Relaxed structures from a DFT study of interstitial Ni in PbTiO3 (P4mm)

They can include metastable forms and reference structures, such as a clean host or a free molecule. Learned potentials proposed many of the starting structures, and made any amorphous part.

A periodic cell (NiO36Pb12Ti12, charge +2), relaxed in r2SCAN:
61
Lattice="7.6846 -3.8423 4.4826 3.8423 7.6846 -4.4826 -3.8423 7.6846 4.4826" pbc="T T T"
O 3.843 5.829 -2.66
Ni 3.843 7.68 -2.64
Ti 5.81 5.71 -2.264
O 1.889 1.901 -0.649
O 1.869 5.682 -0.51
O 5.823 5.684 -0.505
O 1.867 9.666 -0.501
Pb 0.024 3.81 0.086
Pb 3.85 3.837 0.139
Pb 7.69 3.836 0.084
Pb 0.01 7.68 0.099
Pb 7.692 7.659 0.098
Pb 3.827 11.531 0.094
Pb 0.005 11.571 0.052
Pb 3.822 7.647 0.253
O 5.78 0.033 1.642
O 3.826 1.885 1.748
O 7.699 1.943 1.704
O 5.75 3.823 1.731
O 7.701 5.712 1.719
O 0.011 5.754 1.7
O 1.909 7.685 1.742
O 5.777 7.659 1.705
O 0.008 9.612 1.681
O 3.827 9.624 1.697
O 1.893 11.554 1.704
O 1.852 0.002 1.824
O 0.002 1.847 1.829
O 1.884 3.818 1.772
O 9.674 3.84 1.831
O 3.832 5.733 1.757
Ti 1.902 9.62 2.149
Ti 5.751 9.592 2.058
Ti 5.775 1.918 2.173
Ti 9.552 1.87 2.215
Ti 5.773 5.739 2.172
Ti 1.903 5.766 2.19
Ti 9.553 5.807 2.225
Ti 1.969 1.964 2.257
O 5.818 -1.95 3.817
O -1.964 5.812 3.844
O 5.829 9.672 3.821
O 5.803 1.872 3.932
O 5.803 5.778 3.932
O 1.911 9.638 3.91
O 1.954 1.939 4.017
O 1.892 5.798 3.952
Pb 3.861 3.858 4.512
Pb -0.031 7.717 4.549
Pb 3.829 7.712 4.541
O 3.858 1.928 6.141
O 1.945 3.867 6.141
O 3.854 5.772 6.132
O 5.782 -0.03 6.188
O 5.742 3.849 6.163
O -0.024 5.807 6.17
O 5.788 7.719 6.152
Ti 1.905 5.815 6.536
Ti 5.803 5.802 6.549
Ti 5.801 1.901 6.564
Pb 3.834 3.866 8.215

A periodic cell (NiO36Pb12Ti12, charge +4), relaxed in r2SCAN:
61
Lattice="7.6846 -3.8423 4.4826 3.8423 7.6846 -4.4826 -3.8423 7.6846 4.4826" pbc="T T T"
O 3.822 5.758 -2.886
Ti 5.748 5.674 -2.529
O 5.722 5.824 -0.676
O 1.975 5.982 -0.607
Ni 5.722 7.679 -0.62
O 1.977 9.352 -0.597
O 1.892 1.923 -0.422
Pb 11.448 3.842 0.007
Pb 7.678 3.866 0.028
Pb 0.052 3.899 0.094
Pb 3.854 3.908 0.065
Pb 3.864 11.453 0.1
Pb 3.374 7.673 0.225
O 5.764 7.679 1.261
O 0.002 1.916 1.616
O 3.834 1.961 1.636
O 9.604 3.839 1.551
O 5.754 3.899 1.626
O 7.735 5.815 1.611
O 5.742 0.008 1.674
O 7.697 1.953 1.656
O 1.917 3.886 1.744
O 3.788 5.864 1.651
O 3.791 9.493 1.654
O 1.926 11.484 1.74
O -0.023 5.779 1.793
O 1.822 7.683 1.751
O -0.048 9.594 1.776
O 1.917 0.002 1.973
Ti 5.776 1.933 2.041
Ti 1.933 1.998 1.993
Ti 5.787 5.78 2.002
Ti 5.78 9.572 2.034
Ti 9.606 1.94 2.089
Ti 9.643 5.689 2.101
Ti 1.848 9.623 2.234
Ti 1.87 5.747 2.259
Ti -1.902 5.801 2.304
Ti -1.946 9.624 2.284
O 1.9 1.857 3.835
O 5.763 1.882 3.833
O 5.786 5.901 3.754
O 5.786 9.406 3.783
O 5.763 -1.817 3.863
O 1.927 5.744 4.011
O 1.899 9.62 3.986
O -1.933 5.799 4.078
Pb 4.33 0.045 4.583
Pb 3.881 3.836 4.619
Pb 7.525 3.852 4.615
Pb 7.582 7.626 4.553
Pb 0.072 7.689 4.572
Pb 3.897 7.663 4.568
O -0.005 5.724 6.125
O 5.831 0.003 6.223
O 3.894 1.849 6.162
O 1.918 3.783 6.174
O 3.854 5.745 6.204
O 5.751 7.687 6.248
O 5.722 3.842 6.29
Ti 1.922 5.78 6.557

A periodic cell (NiO36Pb12Ti12, charge +4, atomic moments summing to 1.8 μB), relaxed in r2SCAN:
61
Lattice="7.6846 -3.8423 4.4826 3.8423 7.6846 -4.4826 -3.8423 7.6846 4.4826" pbc="T T T"
O 3.841 5.835 -2.613
Ni 3.843 7.68 -2.545
Ti 5.836 5.688 -2.268
O 1.828 1.899 -0.62
O 1.843 5.629 -0.473
O 5.879 5.601 -0.508
O 1.815 9.731 -0.484
Pb 0.012 3.799 0.108
Pb 3.865 3.827 0.131
Pb 7.705 3.815 0.099
Pb -0.004 7.685 0.085
Pb 7.688 7.664 0.071
Pb 3.827 11.541 0.074
Pb -0.027 11.57 0.068
Pb 3.824 7.647 0.268
O 5.752 7.656 1.632
O 3.834 9.612 1.598
O 5.789 0.036 1.655
O 3.831 1.874 1.746
O 7.703 1.958 1.716
O 5.746 3.818 1.733
O 3.839 5.747 1.667
O 7.704 5.703 1.703
O 0.005 5.772 1.724
O 1.948 7.69 1.668
O -0.002 9.601 1.706
O 1.895 11.553 1.669
O 1.888 3.821 1.783
O 1.834 -0.004 1.882
O 0 1.839 1.89
O 9.695 3.838 1.89
Ti 5.76 9.599 2.004
Ti 5.779 5.731 2.14
Ti 1.893 9.624 2.105
Ti 5.772 1.913 2.189
Ti 1.892 5.771 2.154
Ti 9.536 5.829 2.243
Ti 9.537 1.848 2.252
Ti 1.991 1.98 2.271
O 5.839 -1.971 3.83
O 5.834 9.682 3.782
O -2.014 5.804 3.854
O 1.932 5.829 3.92
O 5.795 5.795 3.902
O 1.97 9.651 3.869
O 5.8 1.872 3.951
O 1.998 1.976 4.034
Pb 3.876 3.886 4.492
Pb -0.025 7.716 4.545
Pb 3.802 7.713 4.525
O 3.855 1.929 6.145
O 3.853 5.771 6.138
O 5.777 -0.029 6.195
O 1.966 3.872 6.154
O 5.71 3.853 6.193
O -0.014 5.813 6.155
O 5.785 7.72 6.17
Ti 1.912 5.821 6.544
Ti 5.794 1.907 6.572
Ti 5.789 5.799 6.583
Pb 3.824 3.835 8.215

A periodic cell (NiO36Pb12Ti12), relaxed in r2SCAN:
61
Lattice="7.6846 -3.8423 4.4826 3.8423 7.6846 -4.4826 -3.8423 7.6846 4.4826" pbc="T T T"
O 3.812 5.767 -2.661
Ni 4.121 7.68 -2.439
Ti 5.787 5.756 -2.285
O 1.862 1.875 -0.612
O 5.815 5.694 -0.523
O 1.851 5.754 -0.539
O 1.856 9.607 -0.527
Pb 0.009 3.85 0.111
Pb 7.664 3.843 0.087
Pb 3.841 3.857 0.13
Pb 0.004 7.678 0.089
Pb 7.702 7.658 0.102
Pb -0.005 11.533 0.083
Pb 3.817 11.518 0.09
Pb 3.801 7.657 0.23
O 5.705 -0.004 1.658
O 7.652 1.828 1.664
O 3.871 2.002 1.682
O 1.893 3.848 1.707
O 5.813 3.852 1.72
O 3.841 5.741 1.72
O -0.001 5.771 1.714
O 7.67 5.847 1.688
O 1.911 7.685 1.72
O 5.739 7.695 1.682
O -0.011 9.595 1.695
O 3.829 9.633 1.69
O 1.883 11.526 1.675
O -0.017 1.912 1.832
O 9.301 3.839 1.75
O 2.183 0.006 1.888
Ti 5.779 1.923 2.148
Ti 5.8 5.765 2.149
Ti 1.894 9.627 2.139
Ti 5.759 9.605 2.072
Ti 1.961 1.928 2.225
Ti 9.594 1.956 2.176
Ti 9.604 5.725 2.188
Ti 1.909 5.752 2.17
O 5.816 -1.976 3.838
O 5.837 9.666 3.844
O 5.803 1.894 3.913
O -1.989 5.823 3.884
O 1.907 5.763 3.932
O 5.813 5.788 3.914
O 1.887 9.617 3.9
O 1.984 1.982 3.988
Pb 3.865 3.843 4.531
Pb 0.012 7.72 4.562
Pb 3.851 7.702 4.577
O 3.855 1.911 6.137
O 1.97 3.838 6.125
O 0.012 5.676 6.135
O 3.84 5.777 6.126
O 5.78 -0.007 6.181
O 5.727 3.844 6.165
O 5.766 7.695 6.156
Ti 1.891 5.777 6.546
Ti 5.774 1.899 6.598
Ti 5.769 5.794 6.581
Pb 3.789 3.857 8.455

A periodic cell (NiO36Pb12Ti12, atomic moments summing to 1.9 μB), relaxed in r2SCAN:
61
Lattice="7.6846 -3.8423 4.4826 3.8423 7.6846 -4.4826 -3.8423 7.6846 4.4826" pbc="T T T"
O 3.842 5.713 -2.663
Ni 3.844 7.674 -2.532
Ti 5.789 5.73 -2.287
O 1.872 1.891 -0.629
O 1.868 5.705 -0.523
O 5.82 5.698 -0.522
O 1.871 9.65 -0.515
Pb 0.02 3.819 0.112
Pb 3.852 3.842 0.138
Pb 7.691 3.841 0.108
Pb 0.012 7.682 0.106
Pb 7.691 7.661 0.098
Pb 3.822 11.527 0.097
Pb 0.002 11.562 0.09
Pb 3.822 7.659 0.247
O 5.755 0.018 1.655
O 3.842 1.929 1.714
O 7.685 1.906 1.683
O 1.921 3.835 1.734
O 5.775 3.836 1.718
O 0.007 5.749 1.705
O 3.844 5.746 1.734
O 7.694 5.759 1.694
O 1.909 7.685 1.726
O 5.777 7.673 1.694
O 0.004 9.619 1.692
O 3.836 9.615 1.694
O 1.927 11.538 1.687
O 1.969 0.004 1.814
O 0.003 1.954 1.82
O 9.558 3.84 1.817
Ti 5.762 9.602 2.069
Ti 1.952 1.949 2.225
Ti 5.773 1.921 2.157
Ti 9.572 1.89 2.195
Ti 1.909 5.761 2.178
Ti 5.781 5.753 2.164
Ti 9.576 5.789 2.203
Ti 1.907 9.622 2.151
O 5.822 -1.974 3.834
O 5.844 9.678 3.845
O 5.797 1.895 3.925
O -1.982 5.816 3.863
O 1.911 5.78 3.949
O 5.803 5.774 3.933
O 1.914 9.634 3.92
O 1.958 1.946 3.992
Pb 3.857 3.85 4.518
Pb -0.035 7.713 4.582
Pb 3.829 7.707 4.566
O 3.855 1.929 6.126
O 1.94 3.855 6.128
O -0.011 5.762 6.149
O 3.845 5.766 6.123
O 5.75 7.702 6.147
O 5.753 -0.014 6.171
O 5.75 3.848 6.155
Ti 1.905 5.79 6.539
Ti 5.784 1.907 6.571
Ti 5.785 5.792 6.558
Pb 3.827 3.863 8.34

A periodic cell (NiO36Pb12Ti12, charge +1, atomic moments summing to 1 μB), relaxed in r2SCAN:
61
Lattice="7.6846 -3.8423 4.4826 3.8423 7.6846 -4.4826 -3.8423 7.6846 4.4826" pbc="T T T"
O 3.841 5.711 -2.662
Ni 3.843 7.673 -2.528
Ti 5.785 5.733 -2.285
O 1.872 1.893 -0.634
O 1.867 5.707 -0.53
O 5.819 5.699 -0.527
O 1.872 9.65 -0.521
Pb 0.021 3.823 0.104
Pb 3.849 3.844 0.135
Pb 7.69 3.844 0.102
Pb 0.013 7.681 0.101
Pb 7.691 7.664 0.094
Pb 3.824 11.525 0.092
Pb 0.005 11.559 0.08
Pb 3.822 7.659 0.248
O 5.753 0.015 1.657
O 3.844 1.93 1.716
O 7.682 1.903 1.683
O 1.92 3.84 1.737
O 5.776 3.839 1.722
O 3.845 5.749 1.737
O 0.007 5.755 1.708
O 7.692 5.763 1.696
O 1.912 7.685 1.728
O 5.776 7.676 1.698
O 0.003 9.614 1.695
O 3.837 9.615 1.7
O 1.926 11.532 1.691
O 1.97 0.004 1.815
O 0.004 1.954 1.82
O 9.556 3.84 1.817
Ti 5.76 9.6 2.076
Ti 1.95 1.947 2.226
Ti 5.774 1.922 2.159
Ti 9.573 1.894 2.195
Ti 1.911 5.759 2.182
Ti 5.786 5.751 2.167
Ti 9.58 5.787 2.204
Ti 1.905 9.625 2.154
O 5.819 -1.971 3.831
O 5.842 9.675 3.843
O 5.799 1.893 3.919
O -1.98 5.812 3.86
O 1.909 5.779 3.943
O 5.807 5.774 3.927
O 1.913 9.635 3.914
O 1.958 1.945 3.986
Pb 3.856 3.848 4.518
Pb -0.034 7.715 4.575
Pb 3.831 7.705 4.563
O 3.855 1.93 6.133
O 1.944 3.851 6.134
O 3.844 5.76 6.129
O 5.751 7.697 6.149
O 5.755 -0.01 6.174
O 5.744 3.846 6.16
O -0.009 5.756 6.153
Ti 1.899 5.794 6.544
Ti 5.786 1.903 6.577
Ti 5.786 5.795 6.562
Pb 3.828 3.867 8.336

A periodic cell (NiO36Pb12Ti12, charge +3, atomic moments summing to 1 μB), relaxed in r2SCAN:
61
Lattice="7.6846 -3.8423 4.4826 3.8423 7.6846 -4.4826 -3.8423 7.6846 4.4826" pbc="T T T"
O 3.84 5.841 -2.625
Ni 3.842 7.683 -2.553
Ti 5.831 5.695 -2.256
O 1.84 1.854 -0.626
O 1.855 5.67 -0.48
O 5.837 5.66 -0.499
O 1.838 9.69 -0.485
Pb 0.019 3.802 0.091
Pb 3.852 3.827 0.124
Pb 7.686 3.813 0.073
Pb -0.006 7.685 0.085
Pb 7.706 7.664 0.085
Pb 3.821 11.542 0.075
Pb -0.025 11.566 0.05
Pb 3.839 7.648 0.281
O 5.756 7.66 1.648
O 3.832 9.612 1.614
O 5.792 0.032 1.657
O 7.7 1.954 1.719
O 5.738 3.815 1.724
O 3.838 5.75 1.675
O 7.7 5.711 1.713
O 0.007 5.775 1.719
O 1.944 7.687 1.661
O -0.001 9.591 1.7
O 1.896 11.552 1.692
O 3.831 1.869 1.75
O 1.891 3.822 1.783
O 1.841 0.001 1.871
O 0.001 1.841 1.88
O 9.684 3.84 1.872
Ti 5.759 9.605 2.017
Ti 5.779 5.728 2.145
Ti 1.892 9.619 2.114
Ti 9.533 1.848 2.248
Ti 5.776 1.911 2.192
Ti 1.897 5.769 2.155
Ti 9.534 5.825 2.244
Ti 1.996 1.98 2.274
O 5.847 -1.971 3.833
O 5.843 9.693 3.787
O -2.001 5.849 3.853
O 1.931 5.844 3.918
O 5.79 5.786 3.903
O 1.949 9.608 3.874
O 1.982 1.949 4.033
O 5.801 1.87 3.95
Pb 3.867 3.886 4.486
Pb -0.015 7.715 4.538
Pb 3.815 7.71 4.529
O 3.855 1.934 6.148
O 1.955 3.874 6.143
O 3.853 5.763 6.141
O 5.785 -0.022 6.21
O 5.715 3.851 6.168
O -0.017 5.817 6.171
O 5.795 7.713 6.184
Ti 5.796 1.915 6.569
Ti 1.913 5.817 6.552
Ti 5.789 5.794 6.575
Pb 3.816 3.836 8.204

A periodic cell (NiO36Pb12Ti12, charge +4), relaxed in HSE06:
61
Lattice="7.6846 -3.8423 4.4826 3.8423 7.6846 -4.4826 -3.8423 7.6846 4.4826" pbc="T T T"
O 3.824 5.737 -2.937
Ti 5.747 5.675 -2.508
O 5.65 5.828 -0.709
O 2.116 6.124 -0.651
Ni 5.626 7.67 -0.664
O 2.141 9.217 -0.651
O 1.899 1.936 -0.485
Pb 0.04 3.861 0.141
Pb 3.84 3.906 0.106
Pb 7.693 3.858 0.058
Pb 3.844 11.465 0.121
Pb 3.367 7.675 0.415
O 5.71 7.667 1.207
O 9.637 3.838 1.489
O 0.013 1.922 1.554
O 5.719 3.915 1.628
O 3.756 5.904 1.642
O 3.761 9.454 1.642
O 5.755 0.016 1.716
O 3.819 1.951 1.677
O 7.715 1.995 1.672
O 7.745 5.784 1.653
O 1.929 11.485 1.743
O 1.909 3.884 1.755
O -0.022 5.769 1.779
O 1.774 7.689 1.824
O -0.051 9.625 1.766
O 1.87 -0.001 1.949
Ti 1.94 1.99 2.018
Ti 5.824 5.774 2.014
Ti 5.808 9.572 2.02
Ti 5.794 1.956 2.08
Ti 9.646 1.979 2.09
Ti 9.687 5.666 2.089
Ti 1.828 5.732 2.291
Ti -1.906 5.779 2.283
Ti 1.804 9.644 2.265
O 5.773 5.896 3.724
O 5.786 9.412 3.731
O 5.813 -1.92 3.819
O 1.83 1.835 3.807
O 5.807 1.976 3.814
O 1.885 5.734 4.007
O -1.92 5.773 4.012
O 1.862 9.645 3.981
Pb 7.641 11.532 4.457
Pb 4.331 0.022 4.558
Pb 3.896 3.845 4.641
Pb 7.543 3.846 4.643
Pb 0.086 7.693 4.628
Pb 3.885 7.686 4.619
Pb 7.573 7.666 4.572
O 5.85 -0.024 6.244
O 3.883 1.846 6.171
O 1.898 3.765 6.155
O -0.021 5.737 6.155
O 3.854 5.739 6.183
O 5.734 3.841 6.267
O 5.74 7.715 6.25
Ti 1.929 5.763 6.565
Ti 5.741 5.79 6.749

A periodic cell (NiO36Pb12Ti12, charge +3, net moment 1 μB), relaxed in HSE06:
61
Lattice="7.6846 -3.8423 4.4826 3.8423 7.6846 -4.4826 -3.8423 7.6846 4.4826" pbc="T T T"
O 3.84 5.855 -2.61
Ni 3.842 7.684 -2.535
Ti 5.834 5.691 -2.251
O 1.861 1.872 -0.654
O 5.86 5.638 -0.531
O 1.832 5.65 -0.513
O 1.82 9.708 -0.517
Pb 0.021 3.803 0.117
Pb 3.861 3.839 0.144
Pb 7.682 3.82 0.109
Pb 0.003 7.685 0.114
Pb 7.694 7.674 0.11
Pb 3.83 11.531 0.099
Pb -0.012 11.563 0.079
Pb 3.829 7.647 0.291
O 5.784 0.033 1.647
O 5.743 7.659 1.631
O 3.832 9.599 1.608
O 7.701 1.954 1.718
O 5.738 3.817 1.723
O 7.701 5.719 1.715
O 0.008 5.775 1.714
O 3.837 5.761 1.671
O 1.952 7.686 1.655
O 0 9.593 1.693
O 1.9 11.552 1.693
O 3.829 1.872 1.753
O 1.896 3.821 1.78
O 1.829 0.001 1.888
O 0.003 1.827 1.893
O 9.697 3.841 1.883
Ti 5.757 9.599 2.027
Ti 5.783 5.727 2.145
Ti 1.889 9.623 2.116
Ti 5.776 1.912 2.191
Ti 1.893 5.765 2.159
Ti 9.531 5.83 2.249
Ti 9.529 1.847 2.252
Ti 1.998 1.983 2.28
O 5.831 -1.954 3.801
O -1.983 5.832 3.824
O 1.941 9.611 3.839
O 5.826 9.672 3.756
O 5.799 1.871 3.913
O 1.923 5.833 3.884
O 5.788 5.79 3.866
O 2.003 1.976 4.003
Pb 3.872 3.881 4.525
Pb -0.017 7.718 4.571
Pb 3.812 7.703 4.572
O 5.79 -0.026 6.2
O 3.855 1.934 6.166
O 5.711 3.85 6.184
O 1.96 3.872 6.163
O -0.019 5.815 6.169
O 3.852 5.759 6.155
O 5.797 7.715 6.178
Ti 5.802 1.906 6.582
Ti 1.907 5.824 6.561
Ti 5.795 5.799 6.589
Pb 3.811 3.829 8.143

A periodic cell (NiO36Pb12Ti12, charge +2), relaxed in HSE06:
61
Lattice="7.6846 -3.8423 4.4826 3.8423 7.6846 -4.4826 -3.8423 7.6846 4.4826" pbc="T T T"
O 3.843 5.838 -2.656
Ni 3.842 7.681 -2.625
Ti 5.81 5.711 -2.26
O 1.877 1.889 -0.683
O 1.86 5.673 -0.542
O 5.832 5.674 -0.538
O 1.86 9.676 -0.533
Pb 0.025 3.809 0.132
Pb 7.688 3.835 0.131
Pb 0.018 7.682 0.132
Pb 7.685 7.666 0.127
Pb 3.83 11.526 0.124
Pb 0.006 11.574 0.098
Pb 3.851 3.843 0.174
Pb 3.821 7.65 0.279
O 5.777 0.028 1.641
O 3.824 1.889 1.748
O 7.7 1.938 1.706
O 5.753 3.823 1.728
O 7.703 5.721 1.72
O 0.008 5.754 1.698
O 1.913 7.684 1.738
O 5.773 7.66 1.7
O 0.007 9.614 1.68
O 3.828 9.619 1.693
O 1.899 11.554 1.703
O 1.843 0.001 1.829
O 0.002 1.839 1.834
O 1.888 3.817 1.772
O 9.682 3.84 1.833
O 3.832 5.741 1.752
Ti 5.751 9.592 2.064
Ti 5.773 1.916 2.179
Ti 9.554 1.87 2.221
Ti 5.775 5.74 2.179
Ti 1.9 5.764 2.197
Ti 9.555 5.806 2.231
Ti 1.901 9.621 2.156
Ti 1.969 1.964 2.262
O 5.828 -1.959 3.785
O -1.973 5.821 3.811
O 5.841 9.683 3.788
O 5.804 1.871 3.9
O 1.887 5.797 3.921
O 5.809 5.778 3.9
O 1.908 9.639 3.879
O 1.961 1.946 3.986
Pb 3.862 3.861 4.524
Pb -0.034 7.717 4.595
Pb 3.827 7.71 4.576
O 3.857 1.936 6.136
O 1.953 3.864 6.135
O 3.853 5.764 6.125
O 5.778 -0.031 6.187
O 5.738 3.847 6.153
O -0.024 5.802 6.17
O 5.786 7.718 6.153
Ti 1.902 5.812 6.542
Ti 5.8 1.9 6.57
Ti 5.804 5.802 6.555
Pb 3.834 3.866 8.166

A periodic cell (NiO36Pb12Ti12, charge +1, net moment 1 μB), relaxed in HSE06:
61
Lattice="7.6846 -3.8423 4.4826 3.8423 7.6846 -4.4826 -3.8423 7.6846 4.4826" pbc="T T T"
O 3.842 5.704 -2.662
Ni 3.842 7.676 -2.516
Ti 5.787 5.732 -2.28
O 1.865 1.885 -0.666
O 1.862 5.699 -0.563
O 5.825 5.696 -0.561
O 1.866 9.657 -0.555
Pb 0.02 3.823 0.149
Pb 7.688 3.842 0.148
Pb 0.018 7.683 0.132
Pb 7.685 7.67 0.124
Pb 3.828 11.521 0.124
Pb 0.006 11.561 0.126
Pb 3.852 3.85 0.167
Pb 3.825 7.662 0.266
O 5.754 0.009 1.659
O 3.843 1.933 1.713
O 7.681 1.898 1.683
O 1.925 3.841 1.735
O 5.776 3.839 1.721
O 0.004 5.753 1.707
O 3.845 5.758 1.731
O 7.69 5.77 1.696
O 1.916 7.684 1.72
O 5.77 7.678 1.694
O 0.002 9.616 1.695
O 3.84 9.607 1.695
O 1.933 11.531 1.69
O 1.976 0.003 1.815
O 0.002 1.965 1.821
O 9.549 3.84 1.82
Ti 5.762 9.602 2.082
Ti 1.949 1.947 2.228
Ti 5.773 1.92 2.164
Ti 9.574 1.892 2.201
Ti 1.908 5.758 2.186
Ti 5.786 5.752 2.173
Ti 9.579 5.788 2.209
Ti 1.906 9.624 2.159
O 5.826 -1.979 3.802
O -1.987 5.819 3.827
O 5.848 9.683 3.811
O 5.799 1.894 3.885
O 1.962 1.95 3.949
O 1.904 5.776 3.908
O 5.809 5.773 3.894
O 1.912 9.634 3.879
Pb 3.857 3.851 4.545
Pb -0.031 7.712 4.623
Pb 3.828 7.703 4.595
O 3.852 1.936 6.128
O 1.945 3.848 6.127
O 5.747 3.845 6.149
O 3.842 5.757 6.123
O 5.746 7.693 6.148
O 5.75 -0.006 6.173
O -0.006 5.752 6.153
Ti 5.783 1.905 6.581
Ti 1.9 5.788 6.553
Ti 5.785 5.792 6.567
Pb 3.832 3.868 8.331

A periodic cell (NiO36Pb12Ti12), relaxed in HSE06:
61
Lattice="7.6846 -3.8423 4.4826 3.8423 7.6846 -4.4826 -3.8423 7.6846 4.4826" pbc="T T T"
O 3.808 5.763 -2.664
Ni 4.133 7.681 -2.406
Ti 5.78 5.77 -2.278
O 1.854 1.868 -0.644
O 5.815 5.7 -0.556
O 1.849 5.754 -0.579
O 1.852 9.607 -0.566
Pb 7.654 3.845 0.12
Pb 0.005 7.681 0.122
Pb 7.699 7.666 0.13
Pb -0.004 11.526 0.129
Pb 3.817 11.52 0.125
Pb 0.008 3.855 0.153
Pb 3.842 3.855 0.166
Pb 3.808 7.664 0.244
O 5.707 -0.01 1.662
O 7.651 1.831 1.658
O 3.873 2.005 1.679
O 1.894 3.846 1.703
O 9.315 3.839 1.742
O 5.814 3.853 1.718
O 3.84 5.746 1.711
O -0.006 5.771 1.709
O 7.669 5.846 1.683
O 1.917 7.683 1.709
O 5.737 7.698 1.681
O -0.015 9.595 1.694
O 3.831 9.632 1.688
O 1.884 11.526 1.674
O -0.023 1.918 1.83
O 2.218 0.006 1.89
Ti 1.894 9.627 2.145
Ti 5.761 9.606 2.08
Ti 1.953 1.914 2.227
Ti 5.777 1.923 2.151
Ti 9.593 1.959 2.178
Ti 1.907 5.749 2.171
Ti 9.602 5.723 2.191
Ti 5.799 5.766 2.154
O 5.816 -1.981 3.813
O 5.836 9.67 3.815
O 5.804 1.897 3.876
O -1.996 5.83 3.852
O 1.904 5.757 3.892
O 5.816 5.786 3.879
O 1.886 9.616 3.866
O 1.984 1.983 3.95
Pb 3.859 3.841 4.558
Pb 0.021 7.715 4.606
Pb 3.852 7.699 4.607
O 3.855 1.911 6.134
O 1.969 3.835 6.115
O 0.017 5.672 6.14
O 3.838 5.778 6.12
O 5.778 -0.005 6.181
O 5.729 3.844 6.153
O 5.764 7.692 6.156
Ti 5.769 1.903 6.604
Ti 1.893 5.77 6.558
Ti 5.764 5.788 6.589
Pb 3.788 3.858 8.487

A periodic cell (NiO36Pb12Ti12, net moment 2 μB), relaxed in HSE06:
61
Lattice="7.6846 -3.8423 4.4826 3.8423 7.6846 -4.4826 -3.8423 7.6846 4.4826" pbc="T T T"
O 3.843 5.708 -2.659
Ni 3.844 7.675 -2.522
Ti 5.792 5.729 -2.284
O 1.865 1.883 -0.66
O 1.867 5.701 -0.559
O 5.824 5.696 -0.556
O 1.869 9.653 -0.551
Pb 7.689 3.838 0.149
Pb 0.016 7.686 0.14
Pb 7.69 7.664 0.133
Pb 3.822 11.527 0.128
Pb 0.005 11.56 0.132
Pb 0.02 3.82 0.155
Pb 3.851 3.84 0.17
Pb 3.821 7.663 0.278
O 5.757 0.014 1.655
O 3.841 1.929 1.715
O 7.684 1.903 1.684
O 1.923 3.834 1.731
O 5.774 3.835 1.716
O 3.842 5.748 1.729
O 0.003 5.75 1.702
O 7.692 5.761 1.691
O 1.913 7.684 1.721
O 5.774 7.673 1.69
O 0.002 9.62 1.691
O 3.838 9.614 1.691
O 1.932 11.539 1.686
O 1.975 0.004 1.817
O 0.001 1.961 1.822
O 9.553 3.839 1.818
Ti 5.764 9.604 2.075
Ti 5.773 1.919 2.16
Ti 9.573 1.889 2.197
Ti 1.95 1.95 2.225
Ti 1.906 5.761 2.184
Ti 5.779 5.754 2.169
Ti 9.574 5.79 2.206
Ti 1.907 9.621 2.156
O 5.83 -1.98 3.803
O -1.989 5.823 3.832
O 5.852 9.684 3.814
O 5.798 1.893 3.89
O 1.908 5.78 3.917
O 5.803 5.774 3.899
O 1.914 9.633 3.888
O 1.96 1.948 3.955
Pb 3.854 3.852 4.549
Pb -0.033 7.712 4.621
Pb 3.829 7.71 4.597
O 3.854 1.93 6.119
O 5.751 3.848 6.144
O 1.941 3.855 6.12
O 3.846 5.768 6.116
O 5.749 7.7 6.147
O 5.75 -0.013 6.17
O -0.007 5.76 6.151
Ti 1.91 5.785 6.547
Ti 5.779 1.91 6.577
Ti 5.785 5.788 6.565
Pb 3.828 3.864 8.332

A periodic cell (NiO36Pb12Ti12, charge +4), relaxed in DD-RSH-CAM:
61
Lattice="7.6846 -3.8423 4.4826 3.8423 7.6846 -4.4826 -3.8423 7.6846 4.4826" pbc="T T T"
O 3.815 5.74 -2.94
Ti 5.749 5.674 -2.523
O 5.651 5.832 -0.748
Ni 5.646 7.668 -0.697
O 2.197 9.177 -0.652
O 2.161 6.165 -0.649
O 1.878 1.955 -0.487
Pb 11.494 3.855 -0.013
Pb 3.851 3.911 0.114
Pb 7.697 3.861 0.069
Pb 3.847 11.458 0.134
Pb 0.045 3.855 0.157
Pb -0.166 7.681 0.194
Pb 3.353 7.674 0.466
O 5.664 7.664 1.182
O 0.008 1.921 1.548
O 9.645 3.841 1.493
O 5.723 3.928 1.617
O 3.738 5.912 1.638
O 3.746 9.443 1.64
O 5.749 0.019 1.705
O 3.824 1.964 1.664
O 7.723 2.002 1.677
O 7.754 5.781 1.661
O 1.919 11.481 1.74
O 1.895 3.889 1.751
O -0.032 5.769 1.795
O -0.064 9.625 1.787
O 1.882 0 1.913
O 1.756 7.69 1.856
Ti 1.946 1.989 2.005
Ti 5.84 5.781 2.003
Ti 5.817 9.561 2.007
Ti 5.797 1.962 2.07
Ti 9.657 1.997 2.106
Ti 9.702 5.654 2.105
Ti 1.812 5.722 2.303
Ti -1.911 5.768 2.294
Ti 1.786 9.657 2.276
O 5.779 5.909 3.698
O 5.789 9.389 3.703
O 5.806 -1.916 3.794
O 1.835 1.827 3.77
O 5.802 1.975 3.791
O 1.883 5.714 4.007
O -1.932 5.758 4.011
O 1.857 9.668 3.981
Pb 4.357 0.017 4.561
Pb 0.078 7.694 4.646
Pb 3.897 7.694 4.647
Pb 7.558 7.669 4.587
Pb 3.895 3.842 4.658
O 1.9 3.752 6.146
O -0.016 5.727 6.143
O 3.885 1.837 6.173
O 3.856 5.741 6.183
O 5.855 -0.033 6.258
O 5.731 3.838 6.283
O 5.74 7.724 6.259
Ti 1.928 5.763 6.554
Ti 5.733 5.798 6.756
